SnSi5 (Cmc21)

This crystal was modelled from GeSi5 (Cmc21; itself made from Si by substitution) by replacing Ge by Sn.

Method
The geometry is from PBE (VASP, 520 eV cutoff) under symmetry constraints. Single-point runs followed with the hybrid HSE06@PBE (GPAW). Values from the machine-learned potential SevenNet-l3i5 and rSCAN (VASP) follow a separate relaxation.

Computing times, on virtual CPUs of a shared server
Method | k-points | One run
PBE (VASP) | 7×7×2 | not given
rSCAN (VASP) | 7×7×2 | not given
HSE06@PBE (GPAW) | 4×4×1 | 2.5 min on 2 CPUs
SevenNet-l3i5 | n/a | under 1 s on 1 CPU
One run is the wall time to compute the 12-atom cell from scratch, at fixed geometry with those k-points, plus any analysis of its bands, orbitals and charges, which differs between methods.

The HSE06@PBE k-mesh misses a band edge, which was reached by a step of 0.12 eV along the PBE bands.

Properties
Property | Method and value
Band gap (eV) | PBE gives 0.28, HSE06@PBE gives 0.77, rSCAN gives 0.46
Formation energy (eV/atom) | PBE gives 0.186, SevenNet-l3i5 gives 0.237
Volume per atom (Å³) | PBE gives 24.13, SevenNet-l3i5 gives 24.16, rSCAN gives 23.67
Bulk modulus (GPa) | SevenNet-l3i5 gives 62
Highest TO phonon at Γ (cm⁻¹) | SevenNet-l3i5 gives 467

Stability
At 0 K, local-orbital LDA in the program CP2K finds no imaginary vibration at the zone centre. In PBE it is unstable against its elements.

Structure
The crystal is orthorhombic, Cmc21 (No. 36), with a = 3.979 Å, b = 11.100 Å, c = 13.114 Å. Its sites are Si 4a (0, 0.2660, 0.0459), 4a (0, 0.2262, 0.4414), 4a (0, 0.4155, 0.3465), 4a (0, 0.4240, 0.1661), 4a (0, 0.0170, 0.4028); Sn 4a (0, 0.0428, 0.0973).